Relaxed structures: NbSSe

The amount of Ta in a sheet of strained NbSSe was varied, by putting it in place of one Nb atom in cells of 36, 21 and 12 atoms. In each cell the atoms relaxed at a fixed lattice.

A sheet of NbSSe, under +1% of biaxial strain in its plane, relaxed in PBE (GPAW):
3
Lattice="3.4454 0 0 -1.7227 2.9838 0 0 0 16.245" pbc="T T F"
S 1.723 0.995 6.52
Nb 0 0 8.006
Se 1.723 0.995 9.727

Ta substituting for Nb in a sheet of NbSSe, under +1% of biaxial strain in its plane, 8.33% Ta, relaxed in PBE (GPAW):
36
Lattice="0 11.9351 0 -10.3361 -5.9675 0 0 0 16.245" pbc="T T F"
S -8.614 -4.973 6.521
S -6.882 -1.992 6.524
S -3.438 -1.985 6.512
S -8.62 0.989 6.524
S -5.17 1.003 6.524
S -1.722 0.994 6.521
S -6.898 3.982 6.512
S -3.454 3.976 6.524
S 0 3.97 6.512
S -5.166 6.971 6.524
S -1.716 6.956 6.524
S 0 9.946 6.521
Nb -8.616 -2.959 8.006
Nb -5.153 -2.975 8.012
Nb -6.891 0 8.009
Nb -3.466 -0.015 8.006
Ta 0 0 7.987
Nb -8.59 2.973 8.006
Nb -5.183 2.992 8.012
Nb -1.72 3.009 8.006
Nb -6.87 5.953 8.006
Nb -3.445 5.968 8.009
Nb 0 5.951 8.012
Nb -1.746 8.941 8.006
Se -8.616 -4.974 9.711
Se -6.889 -1.989 9.728
Se -3.442 -1.987 9.737
Se -8.614 0.993 9.728
Se -5.169 0.996 9.728
Se -1.72 0.993 9.711
Se -6.894 3.98 9.737
Se -3.447 3.978 9.728
Se 0 3.975 9.737
Se -5.167 6.964 9.728
Se -1.722 6.961 9.728
Se 0 9.948 9.711

Ta substituting for Nb in a sheet of NbSSe, under +1% of biaxial strain in its plane, 14.3% Ta, relaxed in PBE (GPAW):
21
Lattice="-8.6134 2.9838 0 1.7227 -8.9513 0 0 0 16.245" pbc="T T F"
S -0.001 -7.962 6.523
S -5.172 -4.97 6.523
S -1.723 -4.973 6.513
S -6.896 -2.005 6.518
S -3.429 -1.986 6.518
S 0.005 -1.987 6.523
S -5.179 1.007 6.518
Nb -3.427 -5.963 8.013
Nb -0.014 -5.954 8.013
Nb -5.16 -2.955 8.007
Nb -1.728 -3.003 8.013
Nb -6.87 -0.022 8.007
Nb -3.475 -0.007 8.007
Ta 0 0 7.988
Se 0.001 -7.964 9.715
Se -5.175 -4.971 9.715
Se -1.723 -4.973 9.745
Se -6.891 -1.995 9.733
Se -3.44 -1.986 9.733
Se 0.005 -1.984 9.715
Se -5.173 0.997 9.733

Ta substituting for Nb in a sheet of NbSSe, under +1% of biaxial strain in its plane, 25% Ta, relaxed in PBE (GPAW):
12
Lattice="6.8907 0 0 -3.4454 5.9675 0 0 0 16.245" pbc="T T F"
S 1.735 1.002 6.535
S 5.155 1.002 6.535
S 0 3.978 6.477
S 3.445 3.964 6.535
Ta 0 0 7.98
Nb -1.666 3.016 8.015
Nb 1.666 3.016 8.015
Nb 0 5.902 8.015
Se 1.718 0.992 9.708
Se 5.172 0.992 9.708
Se 3.445 3.983 9.708
Se 0 3.978 9.779
